Crystal record: Zn3Al (Imm2)

Zn3Al was built from Ag3Al (Imm2) by replacing Ag by Zn.

We optimised the atoms and lattice with plane-wave PBEsol in our DFT code, keeping the symmetry. For comparison we relaxed it with the hybrid HSE06 (our DFT code), the machine-learned potential PET-OMat-S and SOGGA (VASP).

Computing times, on virtual CPUs of a shared Intel Xeon server
Method | k-points | One run
PBEsol (our DFT code) | 14×14×14 | 3 min on 1 CPU
SOGGA (VASP) | 14×14×14 | not given
r2SCAN (our DFT code) | 14×14×14 | 2.3 min on 1 CPU
HSE06 (our DFT code) | 11×11×11 | 3.4 min on 8 CPUs
PET-OMat-S | n/a | under 1 s on 1 CPU
One run is the wall time to compute the 4-atom cell from scratch, at fixed geometry with those k-points, plus any analysis of its bands, orbitals and charges, which differs between methods.

The Fermi velocity is from interpolated bands, which at times puts it 10 to 20% too low. HSE06 tends to make a metal's bands too wide and its moments too large, so a GGA is often nearer to measurement. SOGGA is a GGA for solids, which keeps the gradient expansion to second order. The density of states is a broadened average over interpolated bands, and can be 20% or more from the value at the Fermi level itself.

data_Zn3Al
_symmetry_space_group_name_H-M 'Imm2'
_symmetry_Int_Tables_number 44
_cell_length_a 2.669
_cell_length_b 9.752
_cell_length_c 4.59
_cell_angle_alpha 90
_cell_angle_beta 90
_cell_angle_gamma 90
loop_
_atom_site_label
_atom_site_fract_x
_atom_site_fract_y
_atom_site_fract_z
Al1 0 0.5 0.0374
Zn1 0 0 0.0372
Zn2 0 0.2499 0.3685

At 0 K, PBEsol finds almost no stiffness against one strain, though HSE06 finds no imaginary vibration at the zone centre. In PBEsol it is unstable against its elements.

Formation energy (eV/atom): PBEsol gives 0.057, HSE06 gives 0.059, PET-OMat-S gives 0.026, SOGGA gives 0.054
Volume per atom (Å³): PBEsol gives 14.93, HSE06 gives 15.78, PET-OMat-S gives 15.72, SOGGA gives 14.71
Density of states at E_F (states/eV per atom): PBEsol gives 0.33, HSE06 gives 0.28, SOGGA gives 0.31
Highest phonon at Γ (cm⁻¹): PBEsol gives 294, HSE06 gives 275, PET-OMat-S gives 278
Mean Fermi velocity (10⁵ m/s): PBEsol gives 10.9, HSE06 gives 12.5, SOGGA gives 11.8

It has no band gap in PBEsol, and the states at the Fermi level are mainly Zn s and Zn p. It has none in HSE06 either.